Relaxed structures: FeCoNi2B4

A uniaxial stress strained FeCoNi2B4 along [100]. Positive strain is tensile. Indices refer to the conventional cell of the ordered crystal (Pm). The atoms and the rest of the lattice relaxed, so that the only stress is the imposed one.

FeCoNi2B4 (Pm), relaxed in r2SCAN (VASP):
{"group": "Pm", "cell": {"a": 3.891, "b": 2.985, "c": 5.333, "beta": 90.94}, "sites": [["B", "1a", 0.1161, 0, 0.0349], ["B", "1a", 0.3757, 0, 0.5307], ["B", "1b", 0.6253, 0.5, 0.4723], ["B", "1b", 0.8826, 0.5, 0.9621], ["Co", "1b", 0.1229, 0.5, 0.3177], ["Fe", "1a", 0.8776, 0, 0.6812], ["Ni", "1a", 0.619, 0, 0.1767], ["Ni", "1b", 0.3809, 0.5, 0.8244]]}

FeCoNi2B4 (Pm), -3% uniaxial strain along [100], relaxed in r2SCAN (VASP):
{"group": "Pm", "cell": {"a": 3.774, "b": 3.007, "c": 5.402, "beta": 90.73}, "sites": [["B", "1a", 0.1171, 0, 0.0335], ["B", "1a", 0.3746, 0, 0.5296], ["B", "1b", 0.6261, 0.5, 0.4734], ["B", "1b", 0.882, 0.5, 0.9632], ["Co", "1b", 0.1209, 0.5, 0.3169], ["Fe", "1a", 0.8795, 0, 0.6825], ["Ni", "1a", 0.6176, 0, 0.177], ["Ni", "1b", 0.3821, 0.5, 0.8239]]}

FeCoNi2B4 (Pm), -3% uniaxial strain along [100], relaxed in PBEsol (VASP):
{"group": "Pm", "cell": {"a": 3.774, "b": 3.008, "c": 5.368, "beta": 90.7}, "sites": [["B", "1a", 0.118, 0, 0.0338], ["B", "1a", 0.3733, 0, 0.5298], ["B", "1b", 0.6268, 0.5, 0.473], ["B", "1b", 0.8815, 0.5, 0.9631], ["Co", "1b", 0.1214, 0.5, 0.3168], ["Fe", "1a", 0.8788, 0, 0.6823], ["Ni", "1a", 0.6185, 0, 0.1774], ["Ni", "1b", 0.3816, 0.5, 0.8239]]}

FeCoNi2B4 (Pm), -1.5% uniaxial strain along [100], relaxed in r2SCAN (VASP):
{"group": "Pm", "cell": {"a": 3.832, "b": 2.996, "c": 5.368, "beta": 90.83}, "sites": [["B", "1a", 0.1166, 0, 0.0343], ["B", "1a", 0.3751, 0, 0.5303], ["B", "1b", 0.6258, 0.5, 0.4727], ["B", "1b", 0.8823, 0.5, 0.9625], ["Co", "1b", 0.1218, 0.5, 0.3173], ["Fe", "1a", 0.8786, 0, 0.6819], ["Ni", "1a", 0.6182, 0, 0.1768], ["Ni", "1b", 0.3816, 0.5, 0.8242]]}

FeCoNi2B4 (Pm), -1.5% uniaxial strain along [100], relaxed in PBEsol (VASP):
{"group": "Pm", "cell": {"a": 3.832, "b": 2.996, "c": 5.334, "beta": 90.79}, "sites": [["B", "1a", 0.1176, 0, 0.0346], ["B", "1a", 0.3737, 0, 0.5304], ["B", "1b", 0.6265, 0.5, 0.4723], ["B", "1b", 0.8818, 0.5, 0.9624], ["Co", "1b", 0.1221, 0.5, 0.3173], ["Fe", "1a", 0.8781, 0, 0.6816], ["Ni", "1a", 0.619, 0, 0.1771], ["Ni", "1b", 0.3812, 0.5, 0.8243]]}

FeCoNi2B4 (Pm), +1.5% uniaxial strain along [100], relaxed in r2SCAN (VASP):
{"group": "Pm", "cell": {"a": 3.949, "b": 2.976, "c": 5.298, "beta": 91.09}, "sites": [["B", "1a", 0.1156, 0, 0.0352], ["B", "1a", 0.3765, 0, 0.5308], ["B", "1b", 0.6247, 0.5, 0.4722], ["B", "1b", 0.8828, 0.5, 0.9619], ["Co", "1b", 0.1243, 0.5, 0.3184], ["Fe", "1a", 0.8762, 0, 0.6803], ["Ni", "1a", 0.6201, 0, 0.1767], ["Ni", "1b", 0.3798, 0.5, 0.8246]]}

FeCoNi2B4 (Pm), +1.5% uniaxial strain along [100], relaxed in PBEsol (VASP):
{"group": "Pm", "cell": {"a": 3.949, "b": 2.977, "c": 5.264, "beta": 91.04}, "sites": [["B", "1a", 0.1165, 0, 0.0356], ["B", "1a", 0.375, 0, 0.531], ["B", "1b", 0.6253, 0.5, 0.4717], ["B", "1b", 0.8824, 0.5, 0.9618], ["Co", "1b", 0.1245, 0.5, 0.3187], ["Fe", "1a", 0.876, 0, 0.6797], ["Ni", "1a", 0.6207, 0, 0.1768], ["Ni", "1b", 0.3795, 0.5, 0.8248]]}

FeCoNi2B4 (Pm), +3% uniaxial strain along [100], relaxed in r2SCAN (VASP):
{"group": "Pm", "cell": {"a": 4.007, "b": 2.968, "c": 5.262, "beta": 91.25}, "sites": [["B", "1a", 0.1149, 0, 0.0354], ["B", "1a", 0.3776, 0, 0.5307], ["B", "1b", 0.6237, 0.5, 0.4723], ["B", "1b", 0.8832, 0.5, 0.9618], ["Co", "1b", 0.1261, 0.5, 0.3193], ["Fe", "1a", 0.8746, 0, 0.6791], ["Ni", "1a", 0.6215, 0, 0.1767], ["Ni", "1b", 0.3784, 0.5, 0.8247]]}

FeCoNi2B4 (Pm), +3% uniaxial strain along [100], relaxed in PBEsol (VASP):
{"group": "Pm", "cell": {"a": 4.007, "b": 2.97, "c": 5.228, "beta": 91.19}, "sites": [["B", "1a", 0.1159, 0, 0.0358], ["B", "1a", 0.376, 0, 0.531], ["B", "1b", 0.6245, 0.5, 0.4717], ["B", "1b", 0.8827, 0.5, 0.9617], ["Co", "1b", 0.1261, 0.5, 0.3195], ["Fe", "1a", 0.8745, 0, 0.6786], ["Ni", "1a", 0.6221, 0, 0.1767], ["Ni", "1b", 0.3782, 0.5, 0.825]]}

FeCoNi2B4 (Pm), +3% uniaxial strain along [100], other dimensions held, relaxed in r2SCAN (VASP):
{"group": "Pm", "cell": {"a": 4.007, "b": 2.985, "c": 5.334, "beta": 90.97}, "sites": [["B", "1a", 0.1142, 0, 0.035], ["B", "1a", 0.3778, 0, 0.5305], ["B", "1b", 0.6235, 0.5, 0.4728], ["B", "1b", 0.8839, 0.5, 0.9619], ["Co", "1b", 0.1254, 0.5, 0.3181], ["Fe", "1a", 0.8753, 0, 0.6805], ["Ni", "1a", 0.6207, 0, 0.1767], ["Ni", "1b", 0.3792, 0.5, 0.8246]]}

FeCoNi2B4 (Pm), +3% uniaxial strain along [100], other dimensions held, relaxed in PBEsol (VASP):
{"group": "Pm", "cell": {"a": 4.007, "b": 2.986, "c": 5.3, "beta": 90.93}, "sites": [["B", "1a", 0.1153, 0, 0.0354], ["B", "1a", 0.3762, 0, 0.5307], ["B", "1b", 0.6243, 0.5, 0.4722], ["B", "1b", 0.8833, 0.5, 0.9618], ["Co", "1b", 0.1254, 0.5, 0.3183], ["Fe", "1a", 0.8752, 0, 0.6798], ["Ni", "1a", 0.6213, 0, 0.1768], ["Ni", "1b", 0.379, 0.5, 0.8249]]}
